Relaxed structures: Mo6RuAg

In Mo6RuAg, every Ru atom was replaced by Cu or Rh. Each began in the structure of Mo6RuAg, and the atoms and the lattice relaxed within its symmetry.

Mo6RuAg (Pm-3), relaxed in r2SCAN (our DFT code):
{"group": "Pm-3", "cell": {"a": 4.994}, "sites": [["Ag", "1b", 0.5, 0.5, 0.5], ["Mo", "6f", 0, 0.5, 0.2413], ["Ru", "1a", 0, 0, 0]]}

Mo6RuAg (Pm-3), relaxed in PBEsol (our DFT code):
{"group": "Pm-3", "cell": {"a": 4.959}, "sites": [["Ag", "1b", 0.5, 0.5, 0.5], ["Mo", "6f", 0, 0.5, 0.2449], ["Ru", "1a", 0, 0, 0]]}

Mo6RuAg (Pm-3), relaxed in BEEF-vdW (VASP):
{"group": "Pm-3", "cell": {"a": 5.031}, "sites": [["Ag", "1b", 0.5, 0.5, 0.5], ["Mo", "6f", 0, 0.5, 0.242], ["Ru", "1a", 0, 0, 0]]}

Mo6RuAg (Pm-3), relaxed in r2SCAN+D3(BJ)-ATM (our DFT code):
{"group": "Pm-3", "cell": {"a": 4.981}, "sites": [["Ag", "1b", 0.5, 0.5, 0.5], ["Mo", "6f", 0, 0.5, 0.242], ["Ru", "1a", 0, 0, 0]]}

Mo6RuAg (Pm-3), relaxed in HSE06 (our DFT code):
{"group": "Pm-3", "cell": {"a": 4.971}, "sites": [["Ag", "1b", 0.5, 0.5, 0.5], ["Mo", "6f", 0, 0.5, 0.2389], ["Ru", "1a", 0, 0, 0]]}

Mo6CuAg (Pm-3), relaxed in r2SCAN (our DFT code):
{"group": "Pm-3", "cell": {"a": 4.958}, "sites": [["Ag", "1b", 0.5, 0.5, 0.5], ["Cu", "1a", 0, 0, 0], ["Mo", "6f", 0, 0.5, 0.2413]]}

Mo6CuAg (Pm-3), relaxed in PBEsol (our DFT code):
{"group": "Pm-3", "cell": {"a": 4.926}, "sites": [["Ag", "1b", 0.5, 0.5, 0.5], ["Cu", "1a", 0, 0, 0], ["Mo", "6f", 0, 0.5, 0.243]]}

Mo6CuAg (Pm-3), relaxed in BEEF-vdW (VASP):
{"group": "Pm-3", "cell": {"a": 5.0}, "sites": [["Ag", "1b", 0.5, 0.5, 0.5], ["Cu", "1a", 0, 0, 0], ["Mo", "6f", 0, 0.5, 0.2412]]}

Mo6CuAg (Pm-3), relaxed in r2SCAN+D3(BJ)-ATM (our DFT code):
{"group": "Pm-3", "cell": {"a": 4.945}, "sites": [["Ag", "1b", 0.5, 0.5, 0.5], ["Cu", "1a", 0, 0, 0], ["Mo", "6f", 0, 0.5, 0.2416]]}

Mo6CuAg (Pm-3), relaxed in HSE06 (our DFT code):
{"group": "Pm-3", "cell": {"a": 4.938}, "sites": [["Ag", "1b", 0.5, 0.5, 0.5], ["Cu", "1a", 0, 0, 0], ["Mo", "6f", 0, 0.5, 0.2397]]}

Mo6RhAg (Pm-3), relaxed in r2SCAN (our DFT code):
{"group": "Pm-3", "cell": {"a": 4.986}, "sites": [["Ag", "1b", 0.5, 0.5, 0.5], ["Mo", "6f", 0, 0.5, 0.2455], ["Rh", "1a", 0, 0, 0]]}

Mo6RhAg (Pm-3), relaxed in PBEsol (our DFT code):
{"group": "Pm-3", "cell": {"a": 4.954}, "sites": [["Ag", "1b", 0.5, 0.5, 0.5], ["Mo", "6f", 0, 0.5, 0.2469], ["Rh", "1a", 0, 0, 0]]}

Mo6RhAg (Pm-3), relaxed in BEEF-vdW (VASP):
{"group": "Pm-3", "cell": {"a": 5.027}, "sites": [["Ag", "1b", 0.5, 0.5, 0.5], ["Mo", "6f", 0, 0.5, 0.245], ["Rh", "1a", 0, 0, 0]]}

Mo6RhAg (Pm-3), relaxed in r2SCAN+D3(BJ)-ATM (our DFT code):
{"group": "Pm-3", "cell": {"a": 4.973}, "sites": [["Ag", "1b", 0.5, 0.5, 0.5], ["Mo", "6f", 0, 0.5, 0.2454], ["Rh", "1a", 0, 0, 0]]}

Mo6RhAg (Pm-3), relaxed in HSE06 (our DFT code):
{"group": "Pm-3", "cell": {"a": 4.963}, "sites": [["Ag", "1b", 0.5, 0.5, 0.5], ["Mo", "6f", 0, 0.5, 0.2414], ["Rh", "1a", 0, 0, 0]]}
